Relaxed structures: Ni2Ga2Sn

Biaxial strain was applied to Ni2Ga2Sn in the (0001) plane. Positive strain is tensile. Indices refer to the conventional cell of the ordered crystal (P-3m1). The atoms and the rest of the lattice relaxed, so that the only stress is the imposed one.

Ni2Ga2Sn (P-3m1), relaxed in r2SCAN+SOC (our DFT code):
{"group": "P-3m1", "cell": {"a": 4.247, "c": 4.858}, "sites": [["Ga", "2d", "1/3", "2/3", 0.3659], ["Ni", "2d", "1/3", "2/3", 0.854], ["Sn", "1a", 0, 0, 0]]}

Ni2Ga2Sn (P-3m1), relaxed in r2SCAN-L (VASP):
{"group": "P-3m1", "cell": {"a": 4.276, "c": 4.875}, "sites": [["Ga", "2d", "1/3", "2/3", 0.366], ["Ni", "2d", "1/3", "2/3", 0.8541], ["Sn", "1a", 0, 0, 0]]}

Ni2Ga2Sn (P-3m1), relaxed in HSE03 (our DFT code):
{"group": "P-3m1", "cell": {"a": 4.251, "c": 4.872}, "sites": [["Ga", "2d", "1/3", "2/3", 0.3657], ["Ni", "2d", "1/3", "2/3", 0.8549], ["Sn", "1a", 0, 0, 0]]}

Ni2Ga2Sn (P-3m1), -1.5% biaxial strain in the (0001) plane, relaxed in r2SCAN (our DFT code):
{"group": "P-3m1", "cell": {"a": 4.184, "c": 4.909}, "sites": [["Ga", "2d", "1/3", "2/3", 0.3643], ["Ni", "2d", "1/3", "2/3", 0.8481], ["Sn", "1a", 0, 0, 0]]}

Ni2Ga2Sn (P-3m1), -1.5% biaxial strain in the (0001) plane, relaxed in PBEsol (our DFT code):
{"group": "P-3m1", "cell": {"a": 4.179, "c": 4.89}, "sites": [["Ga", "2d", "1/3", "2/3", 0.3652], ["Ni", "2d", "1/3", "2/3", 0.8506], ["Sn", "1a", 0, 0, 0]]}

Ni2Ga2Sn (P-3m1), -1.5% biaxial strain in the (0001) plane, relaxed in LDA (GPAW):
{"group": "P-3m1", "cell": {"a": 4.128, "c": 4.852}, "sites": [["Ga", "2d", "1/3", "2/3", 0.3644], ["Ni", "2d", "1/3", "2/3", 0.8489], ["Sn", "1a", 0, 0, 0]]}

Ni2Ga2Sn (P-3m1), -1.5% biaxial strain in the (0001) plane, relaxed in r2SCAN+SOC (our DFT code):
{"group": "P-3m1", "cell": {"a": 4.183, "c": 4.909}, "sites": [["Ga", "2d", "1/3", "2/3", 0.3644], ["Ni", "2d", "1/3", "2/3", 0.8482], ["Sn", "1a", 0, 0, 0]]}

Ni2Ga2Sn (P-3m1), -1.5% biaxial strain in the (0001) plane, relaxed in r2SCAN-L (VASP):
{"group": "P-3m1", "cell": {"a": 4.212, "c": 4.93}, "sites": [["Ga", "2d", "1/3", "2/3", 0.3638], ["Ni", "2d", "1/3", "2/3", 0.8477], ["Sn", "1a", 0, 0, 0]]}

Ni2Ga2Sn (P-3m1), -1.5% biaxial strain in the (0001) plane, relaxed in HSE06 (our DFT code):
{"group": "P-3m1", "cell": {"a": 4.181, "c": 4.91}, "sites": [["Ga", "2d", "1/3", "2/3", 0.364], ["Ni", "2d", "1/3", "2/3", 0.8492], ["Sn", "1a", 0, 0, 0]]}

Ni2Ga2Sn (P-3m1), -1.5% biaxial strain in the (0001) plane, relaxed in HSE03 (our DFT code):
{"group": "P-3m1", "cell": {"a": 4.187, "c": 4.917}, "sites": [["Ga", "2d", "1/3", "2/3", 0.3639], ["Ni", "2d", "1/3", "2/3", 0.8488], ["Sn", "1a", 0, 0, 0]]}

Ni2Ga2Sn (P-3m1), -3% biaxial strain in the (0001) plane, relaxed in r2SCAN (our DFT code):
{"group": "P-3m1", "cell": {"a": 4.12, "c": 4.985}, "sites": [["Ga", "2d", "1/3", "2/3", 0.3636], ["Ni", "2d", "1/3", "2/3", 0.8415], ["Sn", "1a", 0, 0, 0]]}

Ni2Ga2Sn (P-3m1), -3% biaxial strain in the (0001) plane, relaxed in PBEsol (our DFT code):
{"group": "P-3m1", "cell": {"a": 4.115, "c": 4.963}, "sites": [["Ga", "2d", "1/3", "2/3", 0.3641], ["Ni", "2d", "1/3", "2/3", 0.8436], ["Sn", "1a", 0, 0, 0]]}

Ni2Ga2Sn (P-3m1), -3% biaxial strain in the (0001) plane, relaxed in LDA (GPAW):
{"group": "P-3m1", "cell": {"a": 4.065, "c": 4.928}, "sites": [["Ga", "2d", "1/3", "2/3", 0.3635], ["Ni", "2d", "1/3", "2/3", 0.8421], ["Sn", "1a", 0, 0, 0]]}

Ni2Ga2Sn (P-3m1), -3% biaxial strain in the (0001) plane, relaxed in r2SCAN+SOC (our DFT code):
{"group": "P-3m1", "cell": {"a": 4.119, "c": 4.986}, "sites": [["Ga", "2d", "1/3", "2/3", 0.3637], ["Ni", "2d", "1/3", "2/3", 0.8414], ["Sn", "1a", 0, 0, 0]]}

Ni2Ga2Sn (P-3m1), -3% biaxial strain in the (0001) plane, relaxed in r2SCAN-L (VASP):
{"group": "P-3m1", "cell": {"a": 4.147, "c": 4.999}, "sites": [["Ga", "2d", "1/3", "2/3", 0.3633], ["Ni", "2d", "1/3", "2/3", 0.841], ["Sn", "1a", 0, 0, 0]]}

Ni2Ga2Sn (P-3m1), -3% biaxial strain in the (0001) plane, relaxed in HSE06 (our DFT code):
{"group": "P-3m1", "cell": {"a": 4.117, "c": 4.967}, "sites": [["Ga", "2d", "1/3", "2/3", 0.3631], ["Ni", "2d", "1/3", "2/3", 0.8431], ["Sn", "1a", 0, 0, 0]]}

Ni2Ga2Sn (P-3m1), -3% biaxial strain in the (0001) plane, relaxed in HSE03 (our DFT code):
{"group": "P-3m1", "cell": {"a": 4.123, "c": 4.976}, "sites": [["Ga", "2d", "1/3", "2/3", 0.3629], ["Ni", "2d", "1/3", "2/3", 0.8426], ["Sn", "1a", 0, 0, 0]]}

Ni2Ga2Sn (P-3m1), -4.5% biaxial strain in the (0001) plane, relaxed in r2SCAN (our DFT code):
{"group": "P-3m1", "cell": {"a": 4.056, "c": 5.075}, "sites": [["Ga", "2d", "1/3", "2/3", 0.3633], ["Ni", "2d", "1/3", "2/3", 0.8337], ["Sn", "1a", 0, 0, 0]]}

Ni2Ga2Sn (P-3m1), -4.5% biaxial strain in the (0001) plane, relaxed in PBEsol (our DFT code):
{"group": "P-3m1", "cell": {"a": 4.052, "c": 5.054}, "sites": [["Ga", "2d", "1/3", "2/3", 0.3638], ["Ni", "2d", "1/3", "2/3", 0.8358], ["Sn", "1a", 0, 0, 0]]}

Ni2Ga2Sn (P-3m1), -4.5% biaxial strain in the (0001) plane, relaxed in LDA (GPAW):
{"group": "P-3m1", "cell": {"a": 4.002, "c": 5.028}, "sites": [["Ga", "2d", "1/3", "2/3", 0.3628], ["Ni", "2d", "1/3", "2/3", 0.8334], ["Sn", "1a", 0, 0, 0]]}

Ni2Ga2Sn (P-3m1), -4.5% biaxial strain in the (0001) plane, relaxed in r2SCAN+SOC (our DFT code):
{"group": "P-3m1", "cell": {"a": 4.056, "c": 5.077}, "sites": [["Ga", "2d", "1/3", "2/3", 0.3633], ["Ni", "2d", "1/3", "2/3", 0.8336], ["Sn", "1a", 0, 0, 0]]}

Ni2Ga2Sn (P-3m1), -4.5% biaxial strain in the (0001) plane, relaxed in r2SCAN-L (VASP):
{"group": "P-3m1", "cell": {"a": 4.083, "c": 5.09}, "sites": [["Ga", "2d", "1/3", "2/3", 0.3633], ["Ni", "2d", "1/3", "2/3", 0.8329], ["Sn", "1a", 0, 0, 0]]}

Ni2Ga2Sn (P-3m1), -4.5% biaxial strain in the (0001) plane, relaxed in HSE06 (our DFT code):
{"group": "P-3m1", "cell": {"a": 4.054, "c": 5.074}, "sites": [["Ga", "2d", "1/3", "2/3", 0.3624], ["Ni", "2d", "1/3", "2/3", 0.8342], ["Sn", "1a", 0, 0, 0]]}

Ni2Ga2Sn (P-3m1), -4.5% biaxial strain in the (0001) plane, relaxed in HSE03 (our DFT code):
{"group": "P-3m1", "cell": {"a": 4.059, "c": 5.087}, "sites": [["Ga", "2d", "1/3", "2/3", 0.3622], ["Ni", "2d", "1/3", "2/3", 0.8332], ["Sn", "1a", 0, 0, 0]]}

Ni2Ga2Sn (P-3m1), -4.5% biaxial strain in the (0001) plane, other dimensions held, relaxed in r2SCAN (our DFT code):
{"group": "P-3m1", "cell": {"a": 4.056, "c": 4.858}, "sites": [["Ga", "2d", "1/3", "2/3", 0.3632], ["Ni", "2d", "1/3", "2/3", 0.8428], ["Sn", "1a", 0, 0, 0]]}

Ni2Ga2Sn (P-3m1), -4.5% biaxial strain in the (0001) plane, other dimensions held, relaxed in PBEsol (our DFT code):
{"group": "P-3m1", "cell": {"a": 4.052, "c": 4.841}, "sites": [["Ga", "2d", "1/3", "2/3", 0.3637], ["Ni", "2d", "1/3", "2/3", 0.8445], ["Sn", "1a", 0, 0, 0]]}

Ni2Ga2Sn (P-3m1), -4.5% biaxial strain in the (0001) plane, other dimensions held, relaxed in LDA (GPAW):
{"group": "P-3m1", "cell": {"a": 4.002, "c": 4.798}, "sites": [["Ga", "2d", "1/3", "2/3", 0.3632], ["Ni", "2d", "1/3", "2/3", 0.8436], ["Sn", "1a", 0, 0, 0]]}

Ni2Ga2Sn (P-3m1), -4.5% biaxial strain in the (0001) plane, other dimensions held, relaxed in r2SCAN+SOC (our DFT code):
{"group": "P-3m1", "cell": {"a": 4.056, "c": 4.858}, "sites": [["Ga", "2d", "1/3", "2/3", 0.3632], ["Ni", "2d", "1/3", "2/3", 0.8428], ["Sn", "1a", 0, 0, 0]]}

Ni2Ga2Sn (P-3m1), -4.5% biaxial strain in the (0001) plane, other dimensions held, relaxed in r2SCAN-L (VASP):
{"group": "P-3m1", "cell": {"a": 4.083, "c": 4.875}, "sites": [["Ga", "2d", "1/3", "2/3", 0.3627], ["Ni", "2d", "1/3", "2/3", 0.8419], ["Sn", "1a", 0, 0, 0]]}

Ni2Ga2Sn (P-3m1), -4.5% biaxial strain in the (0001) plane, other dimensions held, relaxed in HSE06 (our DFT code):
{"group": "P-3m1", "cell": {"a": 4.054, "c": 4.865}, "sites": [["Ga", "2d", "1/3", "2/3", 0.3629], ["Ni", "2d", "1/3", "2/3", 0.8436], ["Sn", "1a", 0, 0, 0]]}

Ni2Ga2Sn (P-3m1), -4.5% biaxial strain in the (0001) plane, other dimensions held, relaxed in HSE03 (our DFT code):
{"group": "P-3m1", "cell": {"a": 4.059, "c": 4.872}, "sites": [["Ga", "2d", "1/3", "2/3", 0.3628], ["Ni", "2d", "1/3", "2/3", 0.8432], ["Sn", "1a", 0, 0, 0]]}
